Relaxed structures: RhPt3Al4

One point defect at a time was put into RhPt3Al4: Al vacancy (next to 6 Al, 6 Pt and 1 Rh); Rh vacancy; Rh-on-Pt antisite. The perfect cell has 32 atoms. Its lattice was held, and the atoms relaxed.

RhPt3Al4 (R3), relaxed in r2SCAN:
{"group": "R3", "cell": {"a": 6.87, "c": 8.414}, "sites": [["Al", "3a", 0, 0, 0.6978], ["Al", "9b", 0.1064, 0.3952, 0.8992], ["Pt", "9b", 0.035, 0.7693, 0.4668], ["Rh", "3a", 0, 0, 0.9995]]}

A neutral Al vacancy (next to 6 Al, 6 Pt and 1 Rh) in RhPt3Al4 (R3), 32-atom cell, relaxed in r2SCAN:
{"group": "R3", "cell": {"a": 13.74, "c": 8.414}, "sites": [["Al", "9b", 0.001, 0.5006, 0.3024], ["Al", "9b", 0.0504, 0.8572, 0.1056], ["Al", "9b", 0.0542, 0.3571, 0.1016], ["Al", "9b", 0.1343, 0.1117, 0.7671], ["Al", "9b", 0.1473, 0.6976, 0.097], ["Pt", "9b", 0.0178, 0.6335, 0.532], ["Pt", "9b", 0.0182, 0.1322, 0.5315], ["Pt", "9b", 0.0339, 0.217, 0.8694], ["Pt", "9b", 0.1817, 0.4648, 0.8641], ["Rh", "3a", 0, 0, 0.0052], ["Rh", "9b", 0.0001, 0.4998, 0.0001]]}

A neutral Al vacancy (next to 6 Al, 6 Pt and 1 Rh) in RhPt3Al4 (R3), 32-atom cell, relaxed in PBEsol:
{"group": "R3", "cell": {"a": 13.714, "c": 8.394}, "sites": [["Al", "9b", 0.0012, 0.5006, 0.3023], ["Al", "9b", 0.0503, 0.8574, 0.1063], ["Al", "9b", 0.0541, 0.3571, 0.1018], ["Al", "9b", 0.1344, 0.1117, 0.767], ["Al", "9b", 0.1473, 0.6976, 0.0969], ["Pt", "9b", 0.0174, 0.6333, 0.532], ["Pt", "9b", 0.0179, 0.1315, 0.5304], ["Pt", "9b", 0.0344, 0.217, 0.8693], ["Pt", "9b", 0.1813, 0.4646, 0.8642], ["Rh", "3a", 0, 0, 0.0049], ["Rh", "9b", 0.1665, 0.3335, 0.334]]}

A neutral Rh vacancy in RhPt3Al4 (R3), 32-atom cell, relaxed in r2SCAN:
{"group": "R3", "cell": {"a": 13.74, "c": 8.414}, "sites": [["Al", "3a", 0, 0, 0.2922], ["Al", "9b", 0.052, 0.8567, 0.1046], ["Al", "9b", 0.052, 0.3542, 0.0997], ["Al", "9b", 0.1391, 0.1159, 0.7626], ["Al", "9b", 0.1442, 0.6976, 0.101], ["Al", "9b", 0.1666, 0.3347, 0.6374], ["Pt", "9b", 0.0175, 0.133, 0.5323], ["Pt", "9b", 0.0185, 0.6336, 0.5362], ["Pt", "9b", 0.0342, 0.2127, 0.868], ["Pt", "9b", 0.186, 0.4688, 0.8658], ["Rh", "9b", 0.0007, 0.4997, 0.0012]]}

A neutral Rh vacancy in RhPt3Al4 (R3), 32-atom cell, relaxed in PBEsol:
{"group": "R3", "cell": {"a": 13.714, "c": 8.394}, "sites": [["Al", "3a", 0, 0, 0.2915], ["Al", "9b", 0.0516, 0.8572, 0.1039], ["Al", "9b", 0.0522, 0.3545, 0.1], ["Al", "9b", 0.1383, 0.1152, 0.7638], ["Al", "9b", 0.1441, 0.6976, 0.1012], ["Al", "9b", 0.1665, 0.3343, 0.6371], ["Pt", "9b", 0.017, 0.1324, 0.532], ["Pt", "9b", 0.0179, 0.6331, 0.5358], ["Pt", "9b", 0.0343, 0.2133, 0.8678], ["Pt", "9b", 0.1852, 0.4682, 0.8659], ["Rh", "9b", 0.0007, 0.4998, 0.0016]]}

A neutral Rh-on-Pt antisite in RhPt3Al4 (R3), 32-atom cell, relaxed in r2SCAN:
32
Lattice="0 0 8.4137 -6.8701 3.9665 -2.8046 -6.8701 -3.9665 2.8046" pbc="T T T"
Al -7.487 2.355 -0.831
Al -3.466 1.988 0.264
Pt -9.632 -0.398 1.124
Pt -2.756 -0.407 1.122
Rh -5.868 2.589 1.13
Al -5.164 0.29 1.939
Al -7.499 -1.617 1.954
Al -12.039 0.258 1.977
Al -7.941 1.358 1.951
Rh -10.304 1.981 2.803
Rh -3.435 1.967 2.793
Al -3.436 -1.981 3.069
Al -6.859 3.953 3.054
Pt -5.835 -1.375 3.927
Pt -8.573 -0.208 3.924
Pt -1.694 -0.198 3.917
Pt -6.178 1.591 3.923
Al -7.949 -2.618 4.755
Al -10.946 0.34 4.762
Al -4.059 0.358 4.763
Al -8.589 2.244 4.762
Al -6.874 0.001 5.863
Pt -9.272 0.612 6.73
Pt -2.403 0.611 6.735
Pt -5.155 1.786 6.736
Pt -6.196 -2.394 6.75
Al -8.595 -1.716 7.574
Al -11.388 -0.626 7.562
Al -4.516 -0.63 7.567
Rh -6.854 -0.001 8.398
Pt -5.139 -2.182 9.545
Rh -6.871 -3.964 11.205

A neutral Rh-on-Pt antisite in RhPt3Al4 (R3), 32-atom cell, relaxed in PBEsol:
32
Lattice="0 0 8.3938 -6.8569 3.9589 -2.7979 -6.8569 -3.9589 2.7979" pbc="T T T"
Al -7.472 2.349 -0.829
Al -3.46 1.984 0.266
Pt -9.611 -0.401 1.125
Pt -2.748 -0.41 1.121
Rh -5.859 2.585 1.128
Al -7.484 -1.615 1.948
Al -5.155 0.291 1.934
Al -7.925 1.357 1.944
Al -12.016 0.257 1.973
Rh -10.284 1.976 2.793
Rh -3.428 1.963 2.786
Al -6.847 3.944 3.048
Al -3.429 -1.977 3.064
Pt -5.829 -1.374 3.918
Pt -8.556 -0.202 3.914
Pt -1.689 -0.193 3.909
Pt -6.163 1.584 3.916
Al -7.937 -2.611 4.742
Al -10.925 0.338 4.749
Al -8.572 2.241 4.75
Al -4.05 0.357 4.751
Al -6.861 0.001 5.85
Pt -6.182 -2.392 6.735
Pt -9.26 0.61 6.715
Pt -2.403 0.609 6.722
Pt -5.142 1.785 6.72
Al -11.366 -0.625 7.546
Al -4.508 -0.631 7.547
Al -8.578 -1.712 7.555
Rh -6.841 -0.002 8.375
Pt -5.127 -2.173 9.523
Rh -6.858 -3.957 11.176
